Relaxed structures: Sc2PdAu

Films of Sc2PdAu with (110) faces were cut to different thicknesses. Each has the bulk's composition, and bare surfaces. The in-plane lattice was held at the bulk's, and all atoms relaxed.

Sc2PdAu (P4/mmm), relaxed in r2SCAN:
{"group": "P4/mmm", "cell": {"a": 3.337, "c": 6.692}, "sites": [["Au", "1d", 0.5, 0.5, 0.5], ["Pd", "1c", 0.5, 0.5, 0], ["Sc", "2g", 0, 0, 0.2444]]}

Sc2PdAu (P4/mmm), relaxed in r2SCAN+SOC:
{"group": "P4/mmm", "cell": {"a": 3.333, "c": 6.682}, "sites": [["Au", "1d", 0.5, 0.5, 0.5], ["Pd", "1c", 0.5, 0.5, 0], ["Sc", "2g", 0, 0, 0.2449]]}

The (110) surface of Sc2PdAu (P4/mmm), 4.7 Å film, relaxed in r2SCAN:
8
Lattice="6.6923 0 0 0 4.7192 0 0 0 15.3445" pbc="T T F"
Sc 1.639 2.36 6.49
Sc 5.053 2.36 6.49
Au 3.346 0 6.668
Pd 0 0 6.768
Pd 0 2.36 8.576
Au 3.346 2.36 8.676
Sc 1.639 0 8.855
Sc 5.053 0 8.855

The (110) surface of Sc2PdAu (P4/mmm), 4.7 Å film, relaxed in PBEsol:
8
Lattice="6.6373 0 0 0 4.6803 0 0 0 15.3445" pbc="T T F"
Sc 1.623 2.34 6.485
Sc 5.015 2.34 6.485
Au 3.319 0 6.69
Pd 0 0 6.779
Pd 0 2.34 8.565
Au 3.319 2.34 8.655
Sc 1.623 0 8.86
Sc 5.015 0 8.86

The (110) surface of Sc2PdAu (P4/mmm), 4.7 Å film, relaxed in r2SCAN+SOC:
8
Lattice="6.6827 0 0 0 4.7136 0 0 0 15.3445" pbc="T T F"
Sc 1.645 2.357 6.486
Sc 5.038 2.357 6.486
Au 3.341 0 6.676
Pd 0 0 6.776
Pd 0 2.357 8.568
Au 3.341 2.357 8.669
Sc 1.645 0 8.859
Sc 5.038 0 8.859

The (110) surface of Sc2PdAu (P4/mmm), 7.0 Å film, relaxed in r2SCAN:
12
Lattice="6.6923 0 0 0 4.7192 0 0 0 17.6891" pbc="T T F"
Sc 1.63 2.36 6.489
Sc 5.063 2.36 6.489
Au 3.346 0 6.637
Pd 0 0 6.754
Sc 1.622 0 8.845
Sc 5.071 0 8.845
Pd 0 2.36 8.845
Au 3.346 2.36 8.845
Pd 0 0 10.935
Au 3.346 0 11.052
Sc 1.63 2.36 11.2
Sc 5.063 2.36 11.2

The (110) surface of Sc2PdAu (P4/mmm), 7.0 Å film, relaxed in PBEsol:
12
Lattice="6.6373 0 0 0 4.6803 0 0 0 17.6891" pbc="T T F"
Sc 1.616 2.34 6.501
Sc 5.022 2.34 6.501
Au 3.319 0 6.664
Pd 0 0 6.766
Sc 1.608 0 8.845
Sc 5.029 0 8.845
Pd 0 2.34 8.845
Au 3.319 2.34 8.845
Pd 0 0 10.924
Au 3.319 0 11.025
Sc 1.616 2.34 11.188
Sc 5.022 2.34 11.188

The (110) surface of Sc2PdAu (P4/mmm), 7.0 Å film, relaxed in r2SCAN+SOC:
12
Lattice="6.6827 0 0 0 4.7136 0 0 0 17.6891" pbc="T T F"
Sc 1.634 2.357 6.49
Sc 5.049 2.357 6.49
Au 3.341 0 6.641
Pd 0 0 6.755
Sc 1.624 0 8.845
Sc 5.059 0 8.845
Pd 0 2.357 8.845
Au 3.341 2.357 8.845
Pd 0 0 10.934
Au 3.341 0 11.048
Sc 1.634 2.357 11.199
Sc 5.049 2.357 11.199

The (110) surface of Sc2PdAu (P4/mmm), 9.4 Å film, relaxed in r2SCAN:
16
Lattice="6.6923 0 0 0 4.7192 0 0 0 20.0336" pbc="T T F"
Sc 1.631 2.36 6.459
Sc 5.061 2.36 6.459
Au 3.346 0 6.624
Pd 0 0 6.767
Au 3.346 2.36 8.721
Pd 0 2.36 8.772
Sc 1.639 0 8.869
Sc 5.053 0 8.869
Sc 1.639 2.36 11.164
Sc 5.053 2.36 11.164
Pd 0 0 11.262
Au 3.346 0 11.313
Pd 0 2.36 13.266
Au 3.346 2.36 13.41
Sc 1.631 0 13.575
Sc 5.061 0 13.575

The (110) surface of Sc2PdAu (P4/mmm), 9.4 Å film, relaxed in PBEsol:
16
Lattice="6.6373 0 0 0 4.6803 0 0 0 20.0336" pbc="T T F"
Sc 1.615 2.34 6.471
Sc 5.022 2.34 6.471
Au 3.319 0 6.665
Pd 0 0 6.794
Au 3.319 2.34 8.707
Pd 0 2.34 8.761
Sc 1.624 0 8.887
Sc 5.013 0 8.887
Sc 1.624 2.34 11.146
Sc 5.013 2.34 11.146
Pd 0 0 11.272
Au 3.319 0 11.326
Pd 0 2.34 13.24
Au 3.319 2.34 13.368
Sc 1.615 0 13.563
Sc 5.022 0 13.563

The (110) surface of Sc2PdAu (P4/mmm), 9.4 Å film, relaxed in r2SCAN+SOC:
16
Lattice="6.6827 0 0 0 4.7136 0 0 0 20.0336" pbc="T T F"
Sc 1.633 2.357 6.454
Sc 5.049 2.357 6.454
Au 3.341 0 6.629
Pd 0 0 6.775
Au 3.341 2.357 8.695
Pd 0 2.357 8.78
Sc 1.646 0 8.872
Sc 5.037 0 8.872
Sc 1.646 2.357 11.161
Sc 5.037 2.357 11.161
Pd 0 0 11.254
Au 3.341 0 11.339
Pd 0 2.357 13.259
Au 3.341 2.357 13.404
Sc 1.633 0 13.58
Sc 5.049 0 13.58
